Relaxed structures: CoPt3

In CoPt3, every Pt atom was replaced by Cu or Pd. Each began in the structure of CoPt3, and the atoms and the lattice relaxed within its symmetry.

CoPt3 (Cmmm), spin-polarized, relaxed in LDA (our DFT code) (doubtful):
{"group": "Cmmm", "cell": {"a": 5.367, "b": 7.606, "c": 2.708}, "sites": [["Co", "2a", 0, 0, 0], ["Pt", "2b", 0, 0.5, 0], ["Pt", "4f", 0.25, 0.25, 0.5]]}

CoPt3 (Cmmm), spin-polarized, relaxed in r2SCAN (our DFT code) (doubtful):
{"group": "Cmmm", "cell": {"a": 5.481, "b": 7.681, "c": 2.765}, "sites": [["Co", "2a", 0, 0, 0], ["Pt", "2b", 0, 0.5, 0], ["Pt", "4f", 0.25, 0.25, 0.5]]}

CoCu3 (Cmmm), spin-polarized, relaxed in LDA (our DFT code) (doubtful):
{"group": "Cmmm", "cell": {"a": 4.981, "b": 7.081, "c": 2.413}, "sites": [["Co", "2a", 0, 0, 0], ["Cu", "2b", 0, 0.5, 0], ["Cu", "4f", 0.25, 0.25, 0.5]]}

CoCu3 (Cmmm), spin-polarized, relaxed in r2SCAN (our DFT code) (doubtful):
{"group": "Cmmm", "cell": {"a": 5.137, "b": 7.181, "c": 2.482}, "sites": [["Co", "2a", 0, 0, 0], ["Cu", "2b", 0, 0.5, 0], ["Cu", "4f", 0.25, 0.25, 0.5]]}

CoPd3 (Cmmm), spin-polarized, relaxed in LDA (our DFT code) (doubtful):
{"group": "Cmmm", "cell": {"a": 5.315, "b": 7.508, "c": 2.676}, "sites": [["Co", "2a", 0, 0, 0], ["Pd", "2b", 0, 0.5, 0], ["Pd", "4f", 0.25, 0.25, 0.5]]}

CoCu3 (Cmmm), held on the lattice of CoPt3, spin-polarized, relaxed in PBEsol (VASP) (doubtful):
{"group": "Cmmm", "cell": {"a": 5.405, "b": 7.662, "c": 2.725}, "sites": [["Co", "2a", 0, 0, 0], ["Cu", "2b", 0, 0.5, 0], ["Cu", "4f", 0.25, 0.25, 0.5]]}

CoCu3 (Cmmm), held on the lattice of CoPt3, spin-polarized, relaxed in LDA (our DFT code) (doubtful):
{"group": "Cmmm", "cell": {"a": 5.367, "b": 7.606, "c": 2.708}, "sites": [["Co", "2a", 0, 0, 0], ["Cu", "2b", 0, 0.5, 0], ["Cu", "4f", 0.25, 0.25, 0.5]]}

CoCu3 (Cmmm), held on the lattice of CoPt3, spin-polarized, relaxed in r2SCAN (our DFT code) (doubtful):
{"group": "Cmmm", "cell": {"a": 5.481, "b": 7.681, "c": 2.765}, "sites": [["Co", "2a", 0, 0, 0], ["Cu", "2b", 0, 0.5, 0], ["Cu", "4f", 0.25, 0.25, 0.5]]}
